Relaxed structures: PtZnSn2

In PtZnSn2, one Pt atom in 9 was replaced by Fe or Pd. All runs used one cell of 36 atoms, in which the atoms and the lattice relaxed.

PtZnSn2 (P-3m1), relaxed in PBE (VASP):
{"group": "P-3m1", "cell": {"a": 4.398, "c": 5.223}, "sites": [["Pt", "1b", 0, 0, 0.5], ["Sn", "2d", "1/3", "2/3", 0.28], ["Zn", "1a", 0, 0, 0]]}

Fe substituting for Pt in PtZnSn2 (P-3m1), 1 in 9, spin-polarized, relaxed in PBE (VASP):
{"group": "R-3m", "cell": {"a": 13.152, "c": 15.654}, "sites": [["Fe", "3b", 0, 0, 0.5], ["Pt", "6c", 0, 0, 0.1686], ["Pt", "18g", 0, 0.3334, 0.5], ["Sn", "18h", 0.1081, 0.2163, 0.5706], ["Sn", "18h", 0.1105, 0.2211, 0.9064], ["Sn", "18h", 0.1109, 0.5554, 0.9078], ["Zn", "3a", 0, 0, 0], ["Zn", "6c", 0, 0, 0.3368], ["Zn", "18f", 0, 0.3312, 0]]}

Pd substituting for Pt in PtZnSn2 (P-3m1), 1 in 9, relaxed in PBE (VASP):
{"group": "R-3m", "cell": {"a": 13.185, "c": 15.676}, "sites": [["Pd", "3b", 0, 0, 0.5], ["Pt", "6c", 0, 0, 0.1661], ["Pt", "18g", 0, 0.3328, 0.5], ["Sn", "18h", 0.1105, 0.5553, 0.5733], ["Sn", "18h", 0.1107, 0.2214, 0.5741], ["Sn", "18h", 0.1111, 0.2222, 0.2397], ["Zn", "3a", 0, 0, 0], ["Zn", "6c", 0, 0, 0.3335], ["Zn", "18f", 0, 0.3326, 0]]}
